Relaxed structures: MoWTe4

Biaxial strain was applied to a sheet of MoWTe4 in its plane. Positive strain is tensile. Only the atoms relaxed in the strained cells.

A sheet of MoWTe4, -1.5% biaxial strain in its plane, relaxed in LDA (VASP):
6
Lattice="3.4229 0 0 0 5.9298 0 0 0 16.6396" pbc="T T F"
Te 1.711 0.982 6.495
Te 0 3.958 6.496
W 0 1.979 8.32
Mo 1.711 4.939 8.32
Te 1.711 0.982 10.145
Te 0 3.958 10.144

A sheet of MoWTe4, -0.75% biaxial strain in its plane, relaxed in LDA (VASP):
6
Lattice="3.449 0 0 0 5.975 0 0 0 16.6396" pbc="T T F"
Te 1.724 0.99 6.506
Te 0 3.988 6.507
W 0 1.994 8.32
Mo 1.724 4.977 8.32
Te 1.724 0.99 10.134
Te 0 3.988 10.134

A sheet of MoWTe4, +0.75% biaxial strain in its plane, relaxed in LDA (VASP):
6
Lattice="3.5011 0 0 0 6.0653 0 0 0 16.6396" pbc="T T F"
Te 1.751 1.006 6.527
Te 0 4.047 6.528
W 0 2.025 8.32
Mo 1.751 5.051 8.32
Te 1.751 1.006 10.113
Te 0 4.047 10.113

A sheet of MoWTe4, +1.5% biaxial strain in its plane, relaxed in LDA (VASP):
6
Lattice="3.5272 0 0 0 6.1104 0 0 0 16.6396" pbc="T T F"
Te 1.764 1.014 6.537
Te 0 4.077 6.537
W 0 2.04 8.32
Mo 1.764 5.089 8.32
Te 1.764 1.014 10.103
Te 0 4.077 10.103
